Relaxed structures: Sc4ZrCu5

Films of Sc4ZrCu5 were cut with (110) or (101) faces. Each has the bulk's composition, and bare surfaces. Indices refer to the conventional cell of the ordered crystal (P4/mmm). On the cubic axes of the simpler crystal in which Sc and Zr aren't told apart, (110) is of the type {110} and (101) is of the type {510}. The in-plane lattice was held at the bulk's, and all atoms relaxed.

The (110) surface of Sc4ZrCu5 (P4/mmm), 9.0 Å film, relaxed in r2SCAN:
40
Lattice="16.3745 0 0 0 4.5599 0 0 0 19.7845" pbc="T T F"
Sc 3.294 2.28 6.32
Sc 13.081 2.28 6.32
Sc 6.553 2.28 6.379
Sc 9.821 2.28 6.379
Zr 0 2.28 6.618
Cu 4.947 0 6.702
Cu 8.187 0 6.726
Cu 11.427 0 6.702
Cu 1.625 0 6.758
Cu 14.749 0 6.758
Cu 1.83 2.28 8.521
Cu 4.885 2.28 8.458
Cu 8.187 2.28 8.481
Cu 11.489 2.28 8.458
Cu 14.545 2.28 8.521
Sc 3.334 0 8.799
Sc 6.558 0 8.8
Sc 9.816 0 8.8
Sc 13.04 0 8.799
Zr 0 0 8.89
Zr 0 2.28 10.894
Sc 3.334 2.28 10.986
Sc 6.558 2.28 10.984
Sc 9.816 2.28 10.984
Sc 13.04 2.28 10.986
Cu 1.83 0 11.263
Cu 4.885 0 11.326
Cu 8.187 0 11.304
Cu 11.489 0 11.326
Cu 14.545 0 11.263
Cu 1.625 2.28 13.027
Cu 14.749 2.28 13.027
Cu 4.947 2.28 13.083
Cu 8.187 2.28 13.059
Cu 11.427 2.28 13.083
Zr 0 0 13.167
Sc 6.553 0 13.406
Sc 9.821 0 13.406
Sc 3.294 0 13.464
Sc 13.081 0 13.464

The (110) surface of Sc4ZrCu5 (P4/mmm), 9.0 Å film, relaxed in PBEsol:
40
Lattice="16.2095 0 0 0 4.523 0 0 0 19.7845" pbc="T T F"
Sc 3.252 2.262 6.341
Sc 12.957 2.262 6.341
Sc 6.486 2.262 6.393
Sc 9.723 2.262 6.393
Cu 4.9 0 6.725
Cu 11.309 0 6.725
Zr 0 2.262 6.713
Cu 1.624 0 6.789
Cu 8.105 0 6.751
Cu 14.585 0 6.789
Cu 4.838 2.262 8.465
Cu 8.105 2.262 8.489
Cu 11.371 2.262 8.465
Cu 1.856 2.262 8.573
Cu 14.353 2.262 8.573
Sc 3.315 0 8.807
Sc 6.497 0 8.814
Sc 9.713 0 8.814
Sc 12.895 0 8.807
Zr 0 0 8.928
Zr 0 2.262 10.857
Sc 3.315 2.262 10.977
Sc 6.497 2.262 10.971
Sc 9.713 2.262 10.971
Sc 12.895 2.262 10.977
Cu 1.856 0 11.212
Cu 14.353 0 11.212
Cu 4.838 0 11.319
Cu 8.105 0 11.296
Cu 11.371 0 11.319
Cu 1.624 2.262 12.995
Cu 8.105 2.262 13.034
Cu 14.585 2.262 12.995
Zr 0 0 13.071
Cu 4.9 2.262 13.059
Cu 11.309 2.262 13.059
Sc 3.252 0 13.443
Sc 6.486 0 13.391
Sc 9.723 0 13.391
Sc 12.957 0 13.443

The (101) surface of Sc4ZrCu5 (P4/mmm), 12.6 Å film, relaxed in r2SCAN:
40
Lattice="16.6889 0 0 0 3.2244 0 0 0 24.9271" pbc="T T F"
Cu 1.567 1.612 6.539
Sc 9.504 0 6.652
Cu 4.119 1.612 6.903
Sc 12.78 0 7.303
Zr 16.191 0 7.683
Cu 7.932 1.612 8.015
Cu 10.818 1.612 8.316
Sc 2.593 0 8.381
Sc 5.803 0 8.604
Cu 14.323 1.612 8.826
Cu 0.485 1.612 9.707
Sc 9.031 0 9.816
Cu 4.101 1.612 10.22
Sc 12.208 0 10.336
Cu 6.905 1.612 10.548
Zr 15.358 0 10.942
Sc 2.052 0 11.366
Cu 10.374 1.612 11.739
Sc 5.273 0 12.062
Cu 13.316 1.612 12.357
Cu 0.246 1.612 12.57
Sc 8.289 0 12.865
Cu 3.188 1.612 13.188
Sc 11.51 0 13.561
Zr 14.893 0 13.985
Cu 6.657 1.612 14.379
Sc 1.354 0 14.591
Cu 9.461 1.612 14.708
Sc 4.531 0 15.111
Cu 13.077 1.612 15.22
Cu 15.928 1.612 16.101
Sc 7.759 0 16.323
Sc 10.97 0 16.546
Cu 2.744 1.612 16.612
Cu 5.63 1.612 16.912
Zr 14.06 0 17.244
Sc 0.782 0 17.624
Cu 9.444 1.612 18.024
Sc 4.058 0 18.275
Cu 11.995 1.612 18.388

The (101) surface of Sc4ZrCu5 (P4/mmm), 12.6 Å film, relaxed in PBEsol:
40
Lattice="16.5221 0 0 0 3.1983 0 0 0 24.9271" pbc="T T F"
Cu 1.49 1.599 6.612
Sc 9.414 0 6.684
Cu 4.062 1.599 6.975
Sc 12.661 0 7.305
Zr 15.981 0 7.765
Cu 7.839 1.599 8.041
Cu 10.726 1.599 8.347
Sc 2.534 0 8.423
Sc 5.728 0 8.64
Cu 14.102 1.599 8.917
Cu 0.497 1.599 9.739
Sc 8.936 0 9.823
Cu 4.053 1.599 10.239
Sc 12.076 0 10.334
Cu 6.831 1.599 10.568
Zr 15.199 0 10.972
Sc 2.033 0 11.395
Cu 10.261 1.599 11.725
Sc 5.22 0 12.078
Cu 13.172 1.599 12.32
Cu 0.255 1.599 12.607
Sc 8.207 0 12.849
Cu 3.166 1.599 13.202
Sc 11.393 0 13.532
Zr 14.749 0 13.955
Cu 6.595 1.599 14.359
Sc 1.35 0 14.593
Cu 9.373 1.599 14.688
Sc 4.491 0 15.104
Cu 12.93 1.599 15.188
Cu 15.847 1.599 16.01
Sc 7.699 0 16.288
Sc 10.893 0 16.504
Cu 2.7 1.599 16.58
Cu 5.588 1.599 16.886
Zr 13.968 0 17.163
Sc 0.766 0 17.622
Cu 9.365 1.599 17.952
Sc 4.012 0 18.243
Cu 11.937 1.599 18.316
